Relaxed structures: Hg3AsSe4I

Sheets with different numbers of (0001) layers were taken from layered Hg3AsSe4I, stacked as in the bulk. Indices refer to the conventional cell of the ordered crystal (P63mc). Each sheet stands free in vacuum, and its atoms and in-plane lattice relaxed.

A sheet of Hg3AsSe4I (P63mc), 1 layer, relaxed in PBE+D3(BJ) (VASP):
9
Lattice="7.6653 0 0 -3.8327 6.6384 0 0 0 16.4057" pbc="T T F"
I 3.833 2.213 6.397
Se 0 4.426 7.223
Hg 3.833 0.007 8.571
Hg 1.922 3.316 8.571
Hg 5.743 3.316 8.571
As 0 0 8.744
Se 1.788 1.032 10.015
Se 5.878 1.032 10.015
Se 3.833 4.574 10.015

A sheet of Hg3AsSe4I (P63mc), 2 layers, relaxed in PBE+D3(BJ) (VASP):
18
Lattice="7.7364 0 0 -3.8682 6.6999 0 0 0 21.3569" pbc="T T F"
I 3.868 2.233 6.422
Se 0 4.467 7.195
Hg -1.924 3.356 8.555
Hg 1.924 3.356 8.555
Hg 0 6.689 8.555
As 0 0 8.66
Se 1.783 1.029 9.945
Se 5.953 1.029 9.945
Se 3.868 4.641 9.945
I 0 4.467 11.46
Se 3.868 2.233 12.293
As 0 0 13.63
Hg -1.926 3.355 13.594
Hg 1.926 3.355 13.594
Hg 0 6.69 13.594
Se 0 2.044 14.953
Se -2.098 5.678 14.953
Se 2.098 5.678 14.953
